Tetragonal ZrTiV2Si2 from first principles

This crystal was modelled from ZrTaSi (P4/nmm) by replacing 50% of the Zr by Ti in an ordered pattern, then replacing Ta by V.

Method
r2SCAN: meta-GGA DFT (our DFT code), gave the structure
HSE06: hybrid DFT (our DFT code), relaxed for itself
PBEsol: plane-wave DFT (our DFT code), relaxed for itself
RPA@r2SCAN: random-phase approximation (VASP), at the r2SCAN geometry

Computing times, on virtual CPUs of a shared AMD EPYC server
Method | k-points | One run
r2SCAN (our DFT code) | 11×11×6 | 51 s on 1 CPU
PBEsol (our DFT code) | 11×11×6 | 31 s on 1 CPU
r2SCAN-L (VASP) | 11×11×6 | not given
revTPSS (VASP) | 11×11×6 | not given
HSE06 (our DFT code) | 9×9×5 | 50 s on 4 CPUs
RPA@r2SCAN (VASP) | n/a | not given
One run is the wall time to compute the 6-atom cell from scratch, at fixed geometry with those k-points, plus any analysis of its bands, orbitals and charges, which differs between methods. The RPA's time for a cell covers about twenty starts of its program, on the primitive cell and several k-meshes, which count as one run.

The RPA's numerical error is about 5 meV per atom in a crystal with a clear gap and 15 in one without, or at times three times that, so it doesn't resolve smaller differences. HSE06 tends to make a metal's bands too wide and its moments too large, so a GGA is often nearer to measurement. The density of states is a broadened average over interpolated bands, and can be 20% or more from the value at the Fermi level itself.

Properties
Method | Formation energy (eV/atom) | Volume per atom (Å³) | Density of states at E_F (states/eV per atom) | Highest phonon at Γ (cm⁻¹)
r2SCAN | −0.746 | 15.40 | 0.48 | 406
HSE06 | −0.816 | 15.21 | 0.39 | 413
PBEsol | −0.747 | 15.06 | 0.50 | 408
RPA@r2SCAN | −0.685 | n/a | n/a | n/a

It has no band gap in r2SCAN, and the states at the Fermi level are mainly V d and Ti d. It has none in HSE06 either.

Stability
At 0 K, r2SCAN finds no imaginary vibration at the zone centre, though PBEsol finds it unstable against strain.

Structure
The crystal is tetragonal (P4mm). Its primitive cell in POSCAR format:
ZrTiV2Si2
1.0
3.6057 0 0
0 3.6057 0
0 0 7.1051
Si Ti Zr V
2 1 1 2
Direct
0.5 0 0.7506
0 0.5 0.2529
0.5 0 0.3561
0 0.5 0.6351
0 0 0.0026
0.5 0.5 0.0026